Relaxed structures: MnGaGe

In MnGaGe, one Ge atom in 8 was replaced by Al, Si or As. All runs used one cell of 24 atoms, in which the atoms and the lattice relaxed.

MnGaGe (P4/nmm), spin-polarized, relaxed in r2SCAN:
{"group": "P4/nmm", "origin": 2, "cell": {"a": 4.036, "c": 5.896}, "sites": [["Ga", "2c", 0.25, 0.25, 0.2975], ["Ge", "2c", 0.25, 0.25, 0.7192], ["Mn", "2a", 0.25, 0.75, 0]]}

Al substituting for Ge in MnGaGe (P4/nmm), 1 in 8, spin-polarized, relaxed in r2SCAN (doubtful: the cells may be in different spin or electronic states, so their differences needn't come from the stated change):
{"group": "I4mm", "cell": {"a": 7.811, "c": 11.841}, "sites": [["Al", "2a", 0, 0, 0.3592], ["Ga", "2a", 0, 0, 0.1501], ["Ga", "2a", 0, 0, 0.6467], ["Ga", "4b", 0, 0.5, 0.1495], ["Ga", "8c", 0.2461, 0.2461, 0.3516], ["Ge", "2a", 0, 0, 0.8564], ["Ge", "4b", 0, 0.5, 0.3585], ["Ge", "8c", 0.2491, 0.2491, 0.1418], ["Mn", "8d", 0, 0.2492, 0.9989], ["Mn", "8d", 0, 0.2525, 0.5006]]}

Al substituting for Ge in MnGaGe (P4/nmm), 1 in 8, spin-polarized, relaxed in PBEsol:
{"group": "I4mm", "cell": {"a": 7.736, "c": 11.602}, "sites": [["Al", "2a", 0, 0, 0.3625], ["Ga", "2a", 0, 0, 0.148], ["Ga", "2a", 0, 0, 0.6436], ["Ga", "4b", 0, 0.5, 0.1476], ["Ga", "8c", 0.2458, 0.2458, 0.3537], ["Ge", "2a", 0, 0, 0.8584], ["Ge", "4b", 0, 0.5, 0.3609], ["Ge", "8c", 0.2486, 0.2486, 0.1391], ["Mn", "8d", 0, 0.2493, 0.9986], ["Mn", "8d", 0, 0.2539, 0.5013]]}

Al substituting for Ge in MnGaGe (P4/nmm), 1 in 8, spin-polarized, relaxed in HSE06 (doubtful):
{"group": "I4mm", "cell": {"a": 8.307, "c": 11.95}, "sites": [["Al", "2a", 0, 0, 0.3587], ["Ga", "2a", 0, 0, 0.1504], ["Ga", "2a", 0, 0, 0.649], ["Ga", "4b", 0, 0.5, 0.1519], ["Ga", "8c", 0.2445, 0.2445, 0.3497], ["Ge", "2a", 0, 0, 0.8581], ["Ge", "4b", 0, 0.5, 0.3609], ["Ge", "8c", 0.2499, 0.2499, 0.1401], ["Mn", "8d", 0, 0.2486, 0.9987], ["Mn", "8d", 0, 0.2505, 0.501]]}

Si substituting for Ge in MnGaGe (P4/nmm), 1 in 8, spin-polarized, relaxed in r2SCAN (doubtful: the cells may be in different spin or electronic states, so their differences needn't come from the stated change):
{"group": "I4mm", "cell": {"a": 7.818, "c": 11.772}, "sites": [["Ga", "2a", 0, 0, 0.1545], ["Ga", "2a", 0, 0, 0.6503], ["Ga", "4b", 0, 0.5, 0.1482], ["Ga", "8c", 0.2477, 0.2477, 0.3504], ["Ge", "2a", 0, 0, 0.8596], ["Ge", "4b", 0, 0.5, 0.3581], ["Ge", "8c", 0.25, 0.25, 0.141], ["Mn", "8d", 0, 0.2459, 0.4987], ["Mn", "8d", 0, 0.2512, 0.9998], ["Si", "2a", 0, 0, 0.3632]]}

Si substituting for Ge in MnGaGe (P4/nmm), 1 in 8, spin-polarized, relaxed in PBEsol:
{"group": "I4mm", "cell": {"a": 7.746, "c": 11.448}, "sites": [["Ga", "2a", 0, 0, 0.1553], ["Ga", "2a", 0, 0, 0.6448], ["Ga", "4b", 0, 0.5, 0.1452], ["Ga", "8c", 0.2473, 0.2473, 0.3528], ["Ge", "2a", 0, 0, 0.86], ["Ge", "4b", 0, 0.5, 0.3622], ["Ge", "8c", 0.2499, 0.2499, 0.6371], ["Mn", "8d", 0, 0.247, 0.9997], ["Mn", "8d", 0, 0.2491, 0.4987], ["Si", "2a", 0, 0, 0.3716]]}

Si substituting for Ge in MnGaGe (P4/nmm), 1 in 8, spin-polarized, relaxed in HSE06 (doubtful):
{"group": "I4mm", "cell": {"a": 8.326, "c": 11.897}, "sites": [["Ga", "2a", 0, 0, 0.1569], ["Ga", "2a", 0, 0, 0.6515], ["Ga", "4b", 0, 0.5, 0.1509], ["Ga", "8c", 0.248, 0.248, 0.3482], ["Ge", "2a", 0, 0, 0.8605], ["Ge", "4b", 0, 0.5, 0.3604], ["Ge", "8c", 0.2499, 0.2499, 0.6391], ["Mn", "8d", 0, 0.2478, 0.4989], ["Mn", "8d", 0, 0.2492, 0.9998], ["Si", "2a", 0, 0, 0.3645]]}

As substituting for Ge in MnGaGe (P4/nmm), 1 in 8, spin-polarized, relaxed in r2SCAN:
{"group": "I4mm", "cell": {"a": 8.075, "c": 11.786}, "sites": [["As", "2a", 0, 0, 0.3613], ["Ga", "2a", 0, 0, 0.1464], ["Ga", "2a", 0, 0, 0.6491], ["Ga", "4b", 0, 0.5, 0.1485], ["Ga", "8c", 0.245, 0.245, 0.851], ["Ge", "2a", 0, 0, 0.8603], ["Ge", "4b", 0, 0.5, 0.3592], ["Ge", "8c", 0.2498, 0.2498, 0.1405], ["Mn", "8d", 0, 0.2503, 0.4996], ["Mn", "8d", 0, 0.2507, 0.0008]]}

As substituting for Ge in MnGaGe (P4/nmm), 1 in 8, spin-polarized, relaxed in PBEsol:
{"group": "I4mm", "cell": {"a": 7.804, "c": 11.367}, "sites": [["As", "2a", 0, 0, 0.3691], ["Ga", "2a", 0, 0, 0.1467], ["Ga", "2a", 0, 0, 0.645], ["Ga", "4b", 0, 0.5, 0.145], ["Ga", "8c", 0.2462, 0.2462, 0.8541], ["Ge", "2a", 0, 0, 0.8625], ["Ge", "4b", 0, 0.5, 0.3635], ["Ge", "8c", 0.2486, 0.2486, 0.6366], ["Mn", "8d", 0, 0.2489, 0.4981], ["Mn", "8d", 0, 0.2489, 0.0012]]}

As substituting for Ge in MnGaGe (P4/nmm), 1 in 8, spin-polarized, relaxed in HSE06:
{"group": "I4mm", "cell": {"a": 8.378, "c": 11.959}, "sites": [["As", "2a", 0, 0, 0.3629], ["Ga", "2a", 0, 0, 0.1511], ["Ga", "2a", 0, 0, 0.6521], ["Ga", "4b", 0, 0.5, 0.1521], ["Ga", "8c", 0.2434, 0.2434, 0.8474], ["Ge", "2a", 0, 0, 0.8616], ["Ge", "4b", 0, 0.5, 0.3603], ["Ge", "8c", 0.2497, 0.2497, 0.6391], ["Mn", "8d", 0, 0.2508, 0.4991], ["Mn", "8d", 0, 0.2511, 0.0013]]}
